Relaxed structures: Ru4RhAl5

In Ru4RhAl5, one Ru atom in 16 (site 1 of 2) was replaced by Fe, Co or Au. All runs used one cell of 40 atoms, in which the atoms and the lattice relaxed.

Ru4RhAl5 (P4/mmm), relaxed in r2SCAN:
{"group": "P4/mmm", "cell": {"a": 2.98, "c": 14.914}, "sites": [["Al", "1d", 0.5, 0.5, 0.5], ["Al", "2h", 0.5, 0.5, 0.1024], ["Al", "2h", 0.5, 0.5, 0.3003], ["Rh", "1a", 0, 0, 0], ["Ru", "2g", 0, 0, 0.2], ["Ru", "2g", 0, 0, 0.4003]]}

Ru4RhAl5 (P4/mmm), relaxed in PBEsol:
{"group": "P4/mmm", "cell": {"a": 2.973, "c": 14.889}, "sites": [["Al", "1d", 0.5, 0.5, 0.5], ["Al", "2h", 0.5, 0.5, 0.1021], ["Al", "2h", 0.5, 0.5, 0.3003], ["Rh", "1a", 0, 0, 0], ["Ru", "2g", 0, 0, 0.2001], ["Ru", "2g", 0, 0, 0.4003]]}

Fe substituting for Ru (site 1 of 2) in Ru4RhAl5 (P4/mmm), 1 in 16, spin-polarized, relaxed in r2SCAN:
{"group": "I4mm", "cell": {"a": 5.968, "c": 29.784}, "sites": [["Al", "8c", 0.238, 0.238, 0.6514], ["Al", "8c", 0.2451, 0.2451, 0.5503], ["Al", "8c", 0.246, 0.246, 0.25], ["Al", "8c", 0.2496, 0.2496, 0.9484], ["Al", "8c", 0.2498, 0.2498, 0.3497], ["Fe", "2a", 0, 0, 0.1037], ["Rh", "2a", 0, 0, 0.0026], ["Rh", "2a", 0, 0, 0.499], ["Rh", "4b", 0, 0.5, 0], ["Ru", "2a", 0, 0, 0.1942], ["Ru", "2a", 0, 0, 0.2997], ["Ru", "2a", 0, 0, 0.3998], ["Ru", "2a", 0, 0, 0.5992], ["Ru", "2a", 0, 0, 0.7028], ["Ru", "2a", 0, 0, 0.7998], ["Ru", "2a", 0, 0, 0.9003], ["Ru", "4b", 0, 0.5, 0.0998], ["Ru", "4b", 0, 0.5, 0.2], ["Ru", "4b", 0, 0.5, 0.2999], ["Ru", "4b", 0, 0.5, 0.4001]]}

Fe substituting for Ru (site 1 of 2) in Ru4RhAl5 (P4/mmm), 1 in 16, spin-polarized, relaxed in PBEsol:
{"group": "I4mm", "cell": {"a": 5.937, "c": 29.732}, "sites": [["Al", "8c", 0.249, 0.249, 0.2498], ["Al", "8c", 0.2493, 0.2493, 0.6498], ["Al", "8c", 0.2499, 0.2499, 0.4492], ["Al", "8c", 0.25, 0.25, 0.3499], ["Al", "8c", 0.25, 0.25, 0.5514], ["Fe", "2a", 0, 0, 0.1005], ["Rh", "2a", 0, 0, 0.0014], ["Rh", "2a", 0, 0, 0.5001], ["Rh", "4b", 0, 0.5, 0.0003], ["Ru", "2a", 0, 0, 0.1984], ["Ru", "2a", 0, 0, 0.2997], ["Ru", "2a", 0, 0, 0.4], ["Ru", "2a", 0, 0, 0.5999], ["Ru", "2a", 0, 0, 0.7003], ["Ru", "2a", 0, 0, 0.7997], ["Ru", "2a", 0, 0, 0.9003], ["Ru", "4b", 0, 0.5, 0.1], ["Ru", "4b", 0, 0.5, 0.1997], ["Ru", "4b", 0, 0.5, 0.2998], ["Ru", "4b", 0, 0.5, 0.4002]]}

Co substituting for Ru (site 1 of 2) in Ru4RhAl5 (P4/mmm), 1 in 16, relaxed in r2SCAN:
{"group": "I4mm", "cell": {"a": 5.946, "c": 29.765}, "sites": [["Al", "8c", 0.2478, 0.2478, 0.1493], ["Al", "8c", 0.2484, 0.2484, 0.052], ["Al", "8c", 0.2496, 0.2496, 0.2496], ["Al", "8c", 0.2498, 0.2498, 0.4492], ["Al", "8c", 0.25, 0.25, 0.3499], ["Co", "2a", 0, 0, 0.0997], ["Rh", "2a", 0, 0, 0.0014], ["Rh", "2a", 0, 0, 0.5004], ["Rh", "4b", 0, 0.5, 0.0005], ["Ru", "2a", 0, 0, 0.199], ["Ru", "2a", 0, 0, 0.2998], ["Ru", "2a", 0, 0, 0.4002], ["Ru", "2a", 0, 0, 0.6001], ["Ru", "2a", 0, 0, 0.6996], ["Ru", "2a", 0, 0, 0.7997], ["Ru", "2a", 0, 0, 0.9004], ["Ru", "4b", 0, 0.5, 0.0998], ["Ru", "4b", 0, 0.5, 0.1995], ["Ru", "4b", 0, 0.5, 0.2997], ["Ru", "4b", 0, 0.5, 0.4003]]}

Co substituting for Ru (site 1 of 2) in Ru4RhAl5 (P4/mmm), 1 in 16, relaxed in PBEsol:
{"group": "I4mm", "cell": {"a": 5.934, "c": 29.711}, "sites": [["Al", "8c", 0.2476, 0.2476, 0.1493], ["Al", "8c", 0.2482, 0.2482, 0.0518], ["Al", "8c", 0.2498, 0.2498, 0.4493], ["Al", "8c", 0.2498, 0.2498, 0.2496], ["Al", "8c", 0.2499, 0.2499, 0.8499], ["Co", "2a", 0, 0, 0.0997], ["Rh", "2a", 0, 0, 0.0013], ["Rh", "2a", 0, 0, 0.5004], ["Rh", "4b", 0, 0.5, 0.0005], ["Ru", "2a", 0, 0, 0.1992], ["Ru", "2a", 0, 0, 0.2998], ["Ru", "2a", 0, 0, 0.4001], ["Ru", "2a", 0, 0, 0.6002], ["Ru", "2a", 0, 0, 0.6996], ["Ru", "2a", 0, 0, 0.7997], ["Ru", "2a", 0, 0, 0.9003], ["Ru", "4b", 0, 0.5, 0.0999], ["Ru", "4b", 0, 0.5, 0.1995], ["Ru", "4b", 0, 0.5, 0.2997], ["Ru", "4b", 0, 0.5, 0.4002]]}

Au substituting for Ru (site 1 of 2) in Ru4RhAl5 (P4/mmm), 1 in 16, relaxed in r2SCAN:
{"group": "I4mm", "cell": {"a": 5.974, "c": 29.886}, "sites": [["Al", "8c", 0.2401, 0.2401, 0.652], ["Al", "8c", 0.2408, 0.2408, 0.5495], ["Al", "8c", 0.2477, 0.2477, 0.2506], ["Al", "8c", 0.2491, 0.2491, 0.948], ["Al", "8c", 0.2498, 0.2498, 0.3498], ["Au", "2a", 0, 0, 0.1001], ["Rh", "2a", 0, 0, 0.0014], ["Rh", "2a", 0, 0, 0.4982], ["Rh", "4b", 0, 0.5, 0.4997], ["Ru", "2a", 0, 0, 0.1987], ["Ru", "2a", 0, 0, 0.3001], ["Ru", "2a", 0, 0, 0.3997], ["Ru", "2a", 0, 0, 0.5997], ["Ru", "2a", 0, 0, 0.7028], ["Ru", "2a", 0, 0, 0.8002], ["Ru", "2a", 0, 0, 0.9], ["Ru", "4b", 0, 0.5, 0.0996], ["Ru", "4b", 0, 0.5, 0.2003], ["Ru", "4b", 0, 0.5, 0.3003], ["Ru", "4b", 0, 0.5, 0.3999]]}

Au substituting for Ru (site 1 of 2) in Ru4RhAl5 (P4/mmm), 1 in 16, relaxed in PBEsol:
{"group": "I4mm", "cell": {"a": 5.962, "c": 29.818}, "sites": [["Al", "8c", 0.2406, 0.2406, 0.6519], ["Al", "8c", 0.2412, 0.2412, 0.5495], ["Al", "8c", 0.2477, 0.2477, 0.2506], ["Al", "8c", 0.249, 0.249, 0.9481], ["Al", "8c", 0.2499, 0.2499, 0.3498], ["Au", "2a", 0, 0, 0.1001], ["Rh", "2a", 0, 0, 0.0014], ["Rh", "2a", 0, 0, 0.4981], ["Rh", "4b", 0, 0.5, 0.4997], ["Ru", "2a", 0, 0, 0.1989], ["Ru", "2a", 0, 0, 0.3001], ["Ru", "2a", 0, 0, 0.3997], ["Ru", "2a", 0, 0, 0.5998], ["Ru", "2a", 0, 0, 0.7028], ["Ru", "2a", 0, 0, 0.8002], ["Ru", "2a", 0, 0, 0.8999], ["Ru", "4b", 0, 0.5, 0.0996], ["Ru", "4b", 0, 0.5, 0.2003], ["Ru", "4b", 0, 0.5, 0.3002], ["Ru", "4b", 0, 0.5, 0.3998]]}
